Relaxed structures: Nb2WMo4

Hydrostatic pressure was applied to Nb2WMo4. The atoms and the lattice relaxed at each pressure.

Nb2WMo4 (Fmm2), at 2 GPa, relaxed in r2SCAN (VASP):
{"group": "Fmm2", "cell": {"a": 3.182, "b": 4.511, "c": 31.516}, "sites": [["Mo", "4a", 0, 0, 0.2862], ["Mo", "4a", 0, 0, 0.5717], ["Mo", "4a", 0, 0, 0.7168], ["Mo", "4a", 0, 0, 0.8561], ["Nb", "4a", 0, 0, 0.1441], ["Nb", "4a", 0, 0, 0.9992], ["W", "4a", 0, 0, 0.4259]]}

Nb2WMo4 (Fmm2), at 2 GPa, relaxed in PBEsol (VASP):
{"group": "Fmm2", "cell": {"a": 3.16, "b": 4.478, "c": 31.265}, "sites": [["Mo", "4a", 0, 0, 0.2861], ["Mo", "4a", 0, 0, 0.5718], ["Mo", "4a", 0, 0, 0.7166], ["Mo", "4a", 0, 0, 0.856], ["Nb", "4a", 0, 0, 0.1441], ["Nb", "4a", 0, 0, 0.9993], ["W", "4a", 0, 0, 0.4261]]}

Nb2WMo4 (Fmm2), at 4 GPa, relaxed in r2SCAN (VASP):
{"group": "Fmm2", "cell": {"a": 3.174, "b": 4.499, "c": 31.433}, "sites": [["Mo", "4a", 0, 0, 0.2862], ["Mo", "4a", 0, 0, 0.5717], ["Mo", "4a", 0, 0, 0.7168], ["Mo", "4a", 0, 0, 0.8561], ["Nb", "4a", 0, 0, 0.1441], ["Nb", "4a", 0, 0, 0.9992], ["W", "4a", 0, 0, 0.426]]}

Nb2WMo4 (Fmm2), at 4 GPa, relaxed in PBEsol (VASP):
{"group": "Fmm2", "cell": {"a": 3.152, "b": 4.467, "c": 31.188}, "sites": [["Mo", "4a", 0, 0, 0.2861], ["Mo", "4a", 0, 0, 0.5718], ["Mo", "4a", 0, 0, 0.7166], ["Mo", "4a", 0, 0, 0.856], ["Nb", "4a", 0, 0, 0.144], ["Nb", "4a", 0, 0, 0.9994], ["W", "4a", 0, 0, 0.4261]]}

Nb2WMo4 (Fmm2), at 6 GPa, relaxed in r2SCAN (VASP):
{"group": "Fmm2", "cell": {"a": 3.166, "b": 4.488, "c": 31.354}, "sites": [["Mo", "4a", 0, 0, 0.2862], ["Mo", "4a", 0, 0, 0.5717], ["Mo", "4a", 0, 0, 0.7167], ["Mo", "4a", 0, 0, 0.8561], ["Nb", "4a", 0, 0, 0.1441], ["Nb", "4a", 0, 0, 0.9993], ["W", "4a", 0, 0, 0.426]]}

Nb2WMo4 (Fmm2), at 6 GPa, relaxed in PBEsol (VASP):
{"group": "Fmm2", "cell": {"a": 3.144, "b": 4.456, "c": 31.113}, "sites": [["Mo", "4a", 0, 0, 0.2861], ["Mo", "4a", 0, 0, 0.5718], ["Mo", "4a", 0, 0, 0.7165], ["Mo", "4a", 0, 0, 0.856], ["Nb", "4a", 0, 0, 0.144], ["Nb", "4a", 0, 0, 0.9994], ["W", "4a", 0, 0, 0.4262]]}
